Relaxed structures: In2GaAsSb2

Films of In2GaAsSb2 with (11-20) faces were cut to different thicknesses. Each has the bulk's composition, and bare surfaces. Indices refer to the conventional cell of the ordered crystal (P3m1). The in-plane lattice was held at the bulk's, and all atoms relaxed.

In2GaAsSb2 (P3m1), relaxed in r2SCAN (VASP):
{"group": "P3m1", "cell": {"a": 4.436, "c": 10.882}, "sites": [["As", "1c", "2/3", "1/3", 0.4161], ["Ga", "1a", 0, 0, 0.0004], ["In", "1b", "1/3", "2/3", 0.34], ["In", "1c", "2/3", "1/3", 0.6585], ["Sb", "1a", 0, 0, 0.7567], ["Sb", "1b", "1/3", "2/3", 0.0783]]}

The (11-20) surface of In2GaAsSb2 (P3m1), 4.4 Å film, relaxed in r2SCAN (VASP):
12
Lattice="10.883 0 0 0 7.6824 0 0 0 15.2089" pbc="T T F"
Sb 2.513 4.021 6.041
Sb 9.945 1.451 6.277
As 6.175 6.629 6.322
Ga 0.176 3.664 7.228
In 7.351 1.063 7.348
In 3.768 6.219 7.293
In 3.768 2.377 7.916
In 7.351 4.905 7.861
Ga 0.176 7.506 7.981
As 6.175 2.788 8.887
Sb 9.945 5.292 8.932
Sb 2.513 0.18 9.168

The (11-20) surface of In2GaAsSb2 (P3m1), 4.4 Å film, relaxed in PBEsol (VASP):
12
Lattice="10.8289 0 0 0 7.6513 0 0 0 15.2089" pbc="T T F"
Sb 2.497 4.003 6.047
Sb 9.89 1.465 6.263
As 6.149 6.592 6.306
In 7.316 1.051 7.348
Ga 0.174 3.656 7.252
In 3.755 6.187 7.301
In 3.755 2.361 7.908
In 7.316 4.876 7.861
Ga 0.174 7.482 7.957
As 6.149 2.766 8.903
Sb 9.89 5.291 8.946
Sb 2.497 0.178 9.162

The (11-20) surface of In2GaAsSb2 (P3m1), 6.6 Å film, relaxed in r2SCAN (VASP):
18
Lattice="10.883 0 0 0 7.6824 0 0 0 17.4178" pbc="T T F"
Sb 2.667 3.751 6.094
Sb 10.055 1.286 6.295
As 6.377 6.399 6.323
In 3.815 6.208 6.828
Ga 0.173 3.654 6.95
In 7.308 1.093 6.958
Sb 2.512 0.173 8.709
Ga 10.709 0.248 8.709
In 3.487 2.835 8.709
As 6.178 2.764 8.709
In 7.052 5.334 8.709
Sb 9.938 5.321 8.709
In 7.308 1.093 10.46
Ga 0.173 3.654 10.468
In 3.815 6.208 10.59
Sb 10.055 1.286 11.123
As 6.377 6.399 11.095
Sb 2.667 3.751 11.323

The (11-20) surface of In2GaAsSb2 (P3m1), 6.6 Å film, relaxed in PBEsol (VASP):
18
Lattice="10.8289 0 0 0 7.6513 0 0 0 17.4178" pbc="T T F"
Sb 2.657 3.726 6.103
Sb 10.012 1.283 6.295
As 6.351 6.36 6.32
In 3.797 6.172 6.859
In 7.278 1.077 6.977
Ga 0.175 3.641 6.979
Sb 2.489 0.183 8.709
Ga 10.637 0.273 8.709
In 3.464 2.838 8.709
As 6.148 2.757 8.709
In 7.009 5.324 8.709
Sb 9.882 5.318 8.709
In 7.278 1.077 10.44
Ga 0.175 3.641 10.439
In 3.797 6.172 10.559
Sb 10.012 1.283 11.122
As 6.351 6.36 11.098
Sb 2.657 3.726 11.314

The (11-20) surface of In2GaAsSb2 (P3m1), 8.8 Å film, relaxed in r2SCAN (VASP):
24
Lattice="10.883 0 0 0 7.6824 0 0 0 19.6267" pbc="T T F"
Sb 2.632 3.784 5.984
Sb 10.074 1.27 6.309
As 6.375 6.406 6.322
In 3.837 6.144 6.921
Ga 0.206 3.611 7.036
In 7.375 1.028 7.125
In 3.577 2.723 8.461
Ga 10.804 0.137 8.622
In 7.094 5.239 8.597
Sb 2.579 0.112 8.786
As 6.227 2.7 8.791
Sb 9.96 5.257 8.776
Sb 2.579 3.954 10.841
As 6.227 6.542 10.836
Sb 9.96 1.416 10.851
In 7.094 1.398 11.03
Ga 10.804 3.978 11.004
In 3.577 6.565 11.165
In 7.375 4.869 12.502
Ga 0.206 7.452 12.59
In 3.837 2.303 12.705
As 6.375 2.565 13.305
Sb 10.074 5.111 13.318
Sb 2.632 7.625 13.643

The (11-20) surface of In2GaAsSb2 (P3m1), 8.8 Å film, relaxed in PBEsol (VASP):
24
Lattice="10.8289 0 0 0 7.6513 0 0 0 19.6267" pbc="T T F"
Sb 2.614 3.771 5.986
Sb 10.03 1.269 6.313
As 6.349 6.374 6.324
In 3.821 6.108 6.958
Ga 0.208 3.599 7.068
In 7.348 1.014 7.154
In 3.554 2.708 8.447
Ga 10.748 0.142 8.62
In 7.054 5.224 8.603
Sb 2.565 0.109 8.81
As 6.192 2.693 8.798
Sb 9.904 5.245 8.794
Sb 9.904 1.419 10.833
Sb 2.565 3.935 10.816
As 6.192 6.519 10.828
In 7.054 1.398 11.024
Ga 10.748 3.968 11.007
In 3.554 6.534 11.18
In 7.348 4.84 12.473
Ga 0.208 7.424 12.559
In 3.821 2.283 12.668
As 6.349 2.548 13.303
Sb 10.03 5.095 13.314
Sb 2.614 7.597 13.641
